Relaxed structures: CdSnAs2

In CdSnAs2, one As atom in 20 was replaced by P, S or Te. All runs used one cell of 40 atoms, in which the atoms and the lattice relaxed.

P substituting for As in CdSnAs2 (I-42d), 1 in 20, relaxed in r2SCAN:
40
Lattice="3.0666 9.2181 -5.9904 9.2057 -3.0726 -5.9873 -3.073 -9.2182 -5.9937" pbc="T T T"
Sn 6.133 -3.073 -14.975
Cd 9.259 -0.053 -14.91
As 7.682 -4.577 -13.481
As 4.591 -1.567 -13.476
As 7.671 1.549 -13.483
Cd 6.144 -6.142 -11.975
Sn 3.049 -3.07 -11.974
Cd 6.118 0.008 -11.972
Sn 9.2 3.07 -11.985
As 4.584 -10.742 -10.462
As 4.57 -4.604 -10.485
As 1.547 -1.524 -10.472
As 7.711 -1.53 -10.502
As 4.557 1.544 -10.463
As 10.721 1.523 -10.504
As 7.697 4.607 -10.479
Sn 3.065 -6.153 -8.994
Cd -0.007 -3.09 -8.996
Cd 6.136 -3.058 -9
Sn 3.039 0.019 -8.957
Sn 9.208 0.006 -8.989
Cd 6.128 3.084 -8.972
As -1.539 -7.652 -7.491
As 1.537 -4.64 -7.488
As 7.662 -4.625 -7.491
As 4.605 -1.493 -7.486
P 1.532 1.458 -7.49
As 7.677 1.518 -7.487
As 4.578 4.641 -7.482
Cd 3.009 3.018 -6.057
Sn -0.007 -6.14 -5.987
Cd 3.078 -3.073 -5.995
Cd 9.197 -3.066 -5.985
Sn 0.027 0.019 -6.021
Sn 6.148 0.007 -5.978
As -1.521 -4.618 -4.476
As 1.515 -1.526 -4.505
As 4.618 1.549 -4.511
Sn -0.004 -3.059 -3.005
Cd 3.076 0.006 -2.996

P substituting for As in CdSnAs2 (I-42d), 1 in 20, relaxed in PBEsol:
40
Lattice="3.0462 9.1587 -5.9742 9.1451 -3.0529 -5.9709 -3.0531 -9.1588 -5.9779" pbc="T T T"
Sn 6.094 -3.054 -14.935
Cd 9.204 -0.056 -14.865
As 7.632 -4.569 -13.445
As 4.56 -1.539 -13.44
As 7.62 1.515 -13.448
Sn 9.138 3.048 -11.952
Cd 6.102 -6.101 -11.943
Sn 3.026 -3.051 -11.942
Cd 6.074 0.008 -11.94
As 4.56 -4.573 -10.457
As 7.64 -1.518 -10.474
As 7.626 4.577 -10.45
As 4.575 -10.67 -10.432
As 7.611 -7.641 -10.434
As 1.515 -1.513 -10.445
As 4.547 1.536 -10.435
Sn 3.047 -6.114 -8.97
Cd -0.005 -3.072 -8.972
Cd 6.097 -3.037 -8.976
Sn 9.149 0.007 -8.965
Sn 3.02 0.02 -8.933
Cd 6.087 3.065 -8.947
As -1.53 -7.624 -7.471
As 1.528 -4.591 -7.467
As 7.61 -4.576 -7.47
As 4.576 -1.503 -7.465
P 1.522 1.465 -7.47
As 7.626 1.529 -7.466
As 4.544 4.59 -7.461
Sn -0.009 -6.1 -5.971
Cd 3.058 -3.053 -5.978
Cd 9.133 -3.045 -5.969
Sn 0.026 0.019 -6.004
Sn 6.108 0.008 -5.96
Cd 2.983 2.995 -6.045
As 1.526 -1.515 -4.492
As 4.566 1.542 -4.501
As 1.527 4.565 -4.506
Sn -0.005 -3.039 -2.998
Cd 3.059 0.007 -2.988

S substituting for As in CdSnAs2 (I-42d), 1 in 20, relaxed in r2SCAN:
40
Lattice="3.0701 9.2073 -6.0253 9.2245 -3.0907 -6.0511 -3.049 -9.2222 -6.0372" pbc="T T T"
Sn 6.161 -3.093 -15.086
Cd 9.252 -0.005 -15.064
As 7.718 -4.62 -13.617
As 4.612 -1.597 -13.577
As 7.68 1.52 -13.569
Cd 6.184 -6.153 -12.058
Sn 3.074 -3.097 -12.057
Sn 9.188 -3.112 -12.054
Cd 6.112 -0.019 -12.07
Sn 9.218 3.057 -12.084
As 4.602 -4.628 -10.567
As 7.709 -1.527 -10.575
As 10.731 1.493 -10.604
As 7.717 4.596 -10.568
As 4.641 -10.776 -10.54
As 1.564 -1.539 -10.547
As 4.605 1.558 -10.548
Sn 3.085 -6.174 -9.08
Cd 0.025 -3.117 -9.065
Cd 6.148 -3.08 -9.066
Sn 3.133 -0.028 -9.076
Sn 9.234 -0.016 -9.056
Cd 6.181 3.075 -9.032
As 1.563 -4.662 -7.557
As 7.69 -4.639 -7.564
As 4.598 4.62 -7.563
As -1.514 -7.672 -7.548
As 4.634 -1.514 -7.523
S 1.551 1.382 -7.544
As 7.717 1.506 -7.545
Cd 3.079 -3.094 -6.053
Cd 9.212 -3.08 -6.051
Cd 3.06 3.066 -6.06
Sn 0.007 -6.146 -6.045
Sn 6.191 -0.001 -6.023
As 4.621 1.515 -4.56
As -1.487 -4.617 -4.507
As 1.543 -1.533 -4.548
Sn 0.008 -3.048 -3.026
Cd 3.079 0.003 -3.014

S substituting for As in CdSnAs2 (I-42d), 1 in 20, relaxed in PBEsol:
40
Lattice="3.0545 9.1526 -6.0149 9.1592 -3.0599 -6.031 -3.0354 -9.1588 -6.0146" pbc="T T T"
Sn 6.114 -3.059 -15.041
Cd 9.204 -0.005 -15.004
As 7.663 -4.599 -13.578
As 4.573 -1.554 -13.537
As 7.628 1.503 -13.532
Sn 9.154 3.055 -12.054
Cd 6.143 -6.102 -12.02
Sn 3.049 -3.066 -12.019
Sn 9.121 -3.08 -12.017
Cd 6.066 -0.002 -12.039
As 10.677 1.497 -10.581
As 4.623 -10.694 -10.496
As 4.587 -4.587 -10.536
As 1.527 -1.521 -10.515
As 7.632 -1.501 -10.547
As 4.592 1.563 -10.515
As 7.642 4.577 -10.539
Sn 3.061 -6.127 -9.054
Sn 3.113 -0.022 -9.051
Cd 0.023 -3.098 -9.043
Cd 6.102 -3.044 -9.045
Sn 9.173 -0.001 -9.033
Cd 6.138 3.069 -9.003
As -1.509 -7.635 -7.521
As 1.55 -4.606 -7.533
As 7.628 -4.571 -7.538
As 4.606 -1.514 -7.495
S 1.537 1.395 -7.522
As 7.665 1.528 -7.523
As 4.564 4.584 -7.542
Cd 3.029 3.04 -6.063
Sn 0.003 -6.099 -6.024
Cd 3.057 -3.065 -6.036
Cd 9.148 -3.046 -6.032
Sn 6.155 0.008 -6.002
As 4.568 1.513 -4.552
As -1.504 -4.587 -4.487
As 1.553 -1.516 -4.532
Sn 0.002 -3.02 -3.017
Cd 3.061 0.011 -3.007

Te substituting for As in CdSnAs2 (I-42d), 1 in 20, relaxed in r2SCAN:
40
Lattice="3.106 9.2527 -6.0724 9.2866 -3.0906 -6.098 -3.0663 -9.2581 -6.0603" pbc="T T T"
Cd 9.195 0.153 -15.346
Sn 6.212 -3.077 -15.195
As 7.733 -4.636 -13.702
As 4.672 -1.576 -13.677
As 7.76 1.584 -13.661
Cd 6.196 -6.176 -12.161
Sn 3.153 -3.108 -12.161
Cd 6.223 -0.013 -12.195
Sn 9.308 3.1 -12.157
Sn 9.148 -3.201 -12.025
As 4.635 -10.817 -10.658
As 1.61 -1.581 -10.656
As 4.692 1.555 -10.679
As 4.649 -4.644 -10.628
As 7.726 -1.531 -10.596
As 10.793 1.565 -10.615
As 7.779 4.631 -10.648
Sn 3.266 -0.115 -9.247
Sn 3.118 -6.164 -9.108
Cd 0.047 -3.077 -9.086
Cd 6.198 -3.118 -9.088
Sn 9.296 -0.01 -9.111
Cd 6.242 3.076 -9.13
As -1.517 -7.702 -7.582
As 1.566 -4.662 -7.596
As 7.763 -4.666 -7.595
As 4.664 -1.563 -7.568
Te 1.566 1.498 -7.586
As 7.746 1.502 -7.608
As 4.693 4.632 -7.616
Cd -3.054 -9.248 -6.061
Sn 0.021 -6.175 -6.09
Cd 3.073 -3.098 -6.068
Sn 6.197 0.001 -6.099
Cd 3.23 3.238 -5.922
As -1.472 -4.605 -4.582
As 1.528 -1.569 -4.522
As 4.687 1.517 -4.543
Sn 0.009 -3.1 -3.004
Cd 3.087 0.007 -3.037

Te substituting for As in CdSnAs2 (I-42d), 1 in 20, relaxed in PBEsol:
40
Lattice="3.086 9.1923 -6.0556 9.2239 -3.0682 -6.0795 -3.0459 -9.1956 -6.0402" pbc="T T T"
Cd 9.148 0.146 -15.286
Sn 6.172 -3.054 -15.146
As 7.681 -4.626 -13.662
As 4.637 -1.545 -13.636
As 7.707 1.553 -13.621
Cd 6.177 -0.013 -12.158
Cd 6.155 -6.131 -12.121
Sn 3.129 -3.086 -12.123
Sn 9.241 3.083 -12.123
Sn 9.085 -3.179 -11.988
As 4.623 -10.741 -10.619
As 4.639 -4.608 -10.595
As 1.577 -1.565 -10.625
As 7.655 -1.513 -10.565
As 4.683 1.55 -10.645
As 10.739 1.562 -10.583
As 7.705 4.606 -10.618
Sn 3.249 -0.115 -9.22
Sn 3.099 -6.123 -9.083
Cd 0.052 -3.053 -9.06
Cd 6.16 -3.092 -9.063
Sn 9.236 -0.005 -9.084
Cd 6.205 3.06 -9.101
As -1.509 -7.671 -7.556
As 1.556 -4.613 -7.574
As 7.71 -4.613 -7.573
Te 1.557 1.499 -7.563
As 7.696 1.514 -7.584
As 4.66 4.58 -7.594
As 4.634 -1.574 -7.542
Sn 0.02 -6.134 -6.07
Cd 3.047 -3.075 -6.052
Sn 6.155 0.003 -6.079
Cd -3.04 -9.183 -6.04
Cd 3.195 3.21 -5.916
As -1.479 -4.571 -4.566
As 1.541 -1.555 -4.507
As 4.635 1.51 -4.533
Sn 0.012 -3.077 -2.995
Cd 3.069 0.013 -3.029
